Relaxed structures: ZrTiWSi6

In ZrTiWSi6, every Zr atom was replaced by Nb or Hf. Each began in the structure of ZrTiWSi6, and the atoms and the lattice relaxed within its symmetry.

ZrTiWSi6 (P2), relaxed in LAK (VASP):
{"group": "P2", "cell": {"a": 4.799, "b": 6.603, "c": 4.8, "beta": 119.29}, "sites": [["Si", "2e", 0.151, 0.6742, 0.309], ["Si", "2e", 0.1581, 0.332, 0.8462], ["Si", "2e", 0.3272, 0.9938, 0.1574], ["Ti", "1c", 0.5, 0.6662, 0], ["W", "1b", 0, 0.0005, 0.5], ["Zr", "1d", 0.5, 0.3333, 0.5]]}

ZrTiWSi6 (P2), relaxed in optB88-vdW (CP2K):
{"group": "P2", "cell": {"a": 4.826, "b": 6.636, "c": 4.829, "beta": 119.35}, "sites": [["Si", "2e", 0.153, 0.6749, 0.3121], ["Si", "2e", 0.1599, 0.3317, 0.8441], ["Si", "2e", 0.3323, 0.9935, 0.1601], ["Ti", "1c", 0.5, 0.6657, 0], ["W", "1b", 0, 0.0004, 0.5], ["Zr", "1d", 0.5, 0.3338, 0.5]]}

NbTiWSi6 (P2), relaxed in PBEsol (Quantum ESPRESSO):
{"group": "P2", "cell": {"a": 4.692, "b": 6.491, "c": 4.697, "beta": 119.81}, "sites": [["Nb", "1d", 0.5, 0.6656, 0.5], ["Si", "2e", 0.1608, 0.6663, 0.8382], ["Si", "2e", 0.1618, 0.0025, 0.3269], ["Si", "2e", 0.3123, 0.331, 0.1559], ["Ti", "1b", 0, 0.3337, 0.5], ["W", "1c", 0.5, 0.0011, 0]]}

NbTiWSi6 (P2), relaxed in optB88-vdW (CP2K):
{"group": "P2", "cell": {"a": 4.762, "b": 6.549, "c": 4.77, "beta": 119.75}, "sites": [["Nb", "1d", 0.5, 0.6652, 0.5], ["Si", "2e", 0.1615, 0.6669, 0.8383], ["Si", "2e", 0.1624, 0.0027, 0.3282], ["Si", "2e", 0.3097, 0.3302, 0.1544], ["Ti", "1b", 0, 0.3337, 0.5], ["W", "1c", 0.5, 0.0015, 0]]}

HfTiWSi6 (P2), relaxed in PBEsol (Quantum ESPRESSO):
{"group": "P2", "cell": {"a": 4.737, "b": 6.556, "c": 4.741, "beta": 119.53}, "sites": [["Hf", "1d", 0.5, 0.3331, 0.5], ["Si", "2e", 0.1549, 0.6725, 0.3149], ["Si", "2e", 0.1609, 0.3333, 0.844], ["Si", "2e", 0.3302, 0.9943, 0.1594], ["Ti", "1c", 0.5, 0.6656, 0], ["W", "1b", 0, 0.0013, 0.5]]}

HfTiWSi6 (P2), relaxed in LAK (VASP):
{"group": "P2", "cell": {"a": 4.779, "b": 6.582, "c": 4.78, "beta": 119.42}, "sites": [["Hf", "1d", 0.5, 0.3332, 0.5], ["Si", "2e", 0.1522, 0.6729, 0.3103], ["Si", "2e", 0.1589, 0.3326, 0.8465], ["Si", "2e", 0.3276, 0.9944, 0.1581], ["Ti", "1c", 0.5, 0.6656, 0], ["W", "1b", 0, 0.0015, 0.5]]}

HfTiWSi6 (P2), relaxed in optB88-vdW (CP2K):
{"group": "P2", "cell": {"a": 4.807, "b": 6.611, "c": 4.809, "beta": 119.47}, "sites": [["Hf", "1d", 0.5, 0.3335, 0.5], ["Si", "2e", 0.1541, 0.6736, 0.3134], ["Si", "2e", 0.1603, 0.3323, 0.8449], ["Si", "2e", 0.3324, 0.9941, 0.1604], ["Ti", "1c", 0.5, 0.6651, 0], ["W", "1b", 0, 0.0014, 0.5]]}
